Relaxed structures: LaTiO3

One point defect at a time was put into LaTiO3: O vacancy; O interstitial; He interstitial. The perfect cell has 30 atoms. Its lattice was held, and the atoms relaxed.

LaTiO3 (R-3c), relaxed in PBEsol:
{"group": "R-3c", "cell": {"a": 5.569, "c": 13.374}, "sites": [["La", "6a", 0, 0, 0.25], ["O", "18e", 0, 0.4419, 0.75], ["Ti", "6b", 0, 0, 0]]}

A neutral O vacancy in LaTiO3 (R-3c), 30-atom cell, relaxed in PBEsol:
{"group": "C2", "cell": {"a": 9.646, "b": 5.569, "c": 13.374, "beta": 90.0}, "sites": [["La", "2a", 0, 0.6611, 0], ["La", "2b", 0, 0.66, 0.5], ["La", "4c", 0.1635, 0.1725, 0.6714], ["La", "4c", 0.1764, 0.1641, 0.1643], ["O", "2b", 0, 0.2088, 0.5], ["O", "4c", 0.0464, 0.3824, 0.8312], ["O", "4c", 0.0594, 0.9583, 0.326], ["O", "4c", 0.0958, 0.8802, 0.8444], ["O", "4c", 0.1127, 0.4565, 0.3412], ["O", "4c", 0.1621, 0.6258, 0.667], ["O", "4c", 0.1825, 0.7134, 0.1725], ["O", "4c", 0.2235, 0.8722, 0.4911], ["O", "4c", 0.2283, 0.4534, 0.9948], ["Ti", "4c", 0.0076, 0.6682, 0.249], ["Ti", "4c", 0.1535, 0.1681, 0.9218], ["Ti", "4c", 0.1688, 0.1656, 0.4166]]}

A neutral O vacancy in LaTiO3 (R-3c), 30-atom cell, relaxed in r2SCAN:
{"group": "C2", "cell": {"a": 9.711, "b": 5.607, "c": 13.483, "beta": 90.0}, "sites": [["La", "2a", 0, 0.3279, 0], ["La", "2b", 0, 0.3292, 0.5], ["La", "4c", 0.1639, 0.8387, 0.1722], ["La", "4c", 0.1755, 0.8304, 0.6637], ["O", "2a", 0, 0.8767, 0], ["O", "4c", 0.0475, 0.0493, 0.3303], ["O", "4c", 0.0589, 0.6236, 0.8269], ["O", "4c", 0.0969, 0.5466, 0.3434], ["O", "4c", 0.1125, 0.1225, 0.8408], ["O", "4c", 0.1621, 0.2915, 0.1664], ["O", "4c", 0.1814, 0.3805, 0.6727], ["O", "4c", 0.2235, 0.5407, 0.992], ["O", "4c", 0.2282, 0.1201, 0.4947], ["Ti", "4c", 0.0072, 0.3345, 0.7493], ["Ti", "4c", 0.1516, 0.8345, 0.4229], ["Ti", "4c", 0.1686, 0.8325, 0.9169]]}

A neutral O interstitial in LaTiO3 (R-3c), 30-atom cell, relaxed in PBEsol:
31
Lattice="-5.5694 0 0 2.7847 -4.8232 0 0 0 13.3743" pbc="T T T"
O -2.462 -3.14 0.994
O -4.204 -1 1.066
O -1.451 -0.505 1.211
La 0.039 -3.2 1.256
Ti -2.722 -1.592 2.241
O -0.346 -4.777 3.27
O -4.008 -2.645 3.3
O -1.208 -2.279 3.292
La -5.496 -0.029 3.257
Ti 0.163 -3.199 4.627
O 1.373 -4.735 4.93
O 0.355 -1.345 5.314
La -2.842 -1.555 5.543
O -1.423 -3.675 5.74
O 1.32 -3.195 6.4
Ti 2.615 -4.695 6.592
O -1.473 -0.952 7.613
O -4.27 -0.771 7.85
La -0.232 -3.137 7.964
O -2.739 -3.374 8.242
Ti -2.864 -1.536 8.935
O 0.16 -4.634 9.883
La -0.061 -0.01 10.052
O -1.411 -2.206 10.17
O -4.22 -2.093 10.26
Ti -0.013 -3.176 11.218
O -1.366 -4.314 12.096
O 1.442 -3.959 12.257
La -2.772 -1.599 12.304
O -0.275 -1.749 12.509
Ti -5.556 -0.018 13.363

A neutral O interstitial in LaTiO3 (R-3c), 30-atom cell, relaxed in r2SCAN:
31
Lattice="-5.6067 0 0 2.8034 -4.8555 0 0 0 13.4829" pbc="T T T"
O -2.487 -3.163 1.003
O -4.233 -1.006 1.07
O -1.461 -0.513 1.218
La 0.034 -3.226 1.267
Ti -2.746 -1.604 2.259
O -0.355 -4.816 3.285
O -4.04 -2.658 3.324
O -1.226 -2.295 3.312
La -5.537 -0.033 3.29
Ti 0.165 -3.224 4.665
O 1.372 -4.764 4.963
O 0.343 -1.368 5.37
La -2.865 -1.563 5.591
O -1.429 -3.713 5.782
O 1.346 -3.226 6.458
Ti 2.631 -4.727 6.642
O -1.485 -0.951 7.679
O -4.298 -0.791 7.921
La -0.217 -3.145 8.019
O -2.744 -3.389 8.318
Ti -2.878 -1.544 9.01
O 0.149 -4.655 9.96
La -0.053 -0.001 10.127
O -1.412 -2.207 10.256
O -4.239 -2.111 10.348
Ti -0.01 -3.194 11.31
O -1.378 -4.332 12.199
O 1.448 -3.993 12.354
La -2.788 -1.607 12.405
O -0.269 -1.76 12.608
Ti 0.011 -0.02 13.47

A neutral He interstitial in LaTiO3 (R-3c), 30-atom cell, relaxed in PBEsol:
31
Lattice="-5.5694 0 0 2.7847 -4.8232 0 0 0 13.3743" pbc="T T T"
O -2.484 -3.136 0.982
La -0.004 -3.187 1.114
O -1.539 -0.471 1.145
O -4.339 -0.992 1.156
Ti -2.788 -1.593 2.191
O 1.528 -2.715 3.237
La -2.764 -4.801 3.292
O -1.262 -2.221 3.264
O -3.075 -0.028 3.4
Ti 0.022 -3.174 4.435
O 0.271 -1.404 5.289
La -2.631 -1.486 5.411
O 1.293 -4.206 5.54
O -1.487 -3.654 5.671
He 1.381 -2.471 6.692
Ti -5.559 -0.017 6.675
O -1.282 -1.17 7.695
O -4.042 -0.676 7.76
La -0.211 -3.35 7.978
O -2.979 -3.45 8.068
Ti -2.806 -1.668 8.919
O 0.265 -4.809 9.956
O -1.53 -2.599 10.116
O -4.324 -2.132 10.102
La -0.042 -0.044 10.079
Ti -0.001 -3.244 11.17
O -1.248 -4.368 12.216
O 1.555 -3.85 12.197
La -2.785 -1.65 12.25
O -0.297 -1.701 12.379
Ti 0 -0.007 13.369
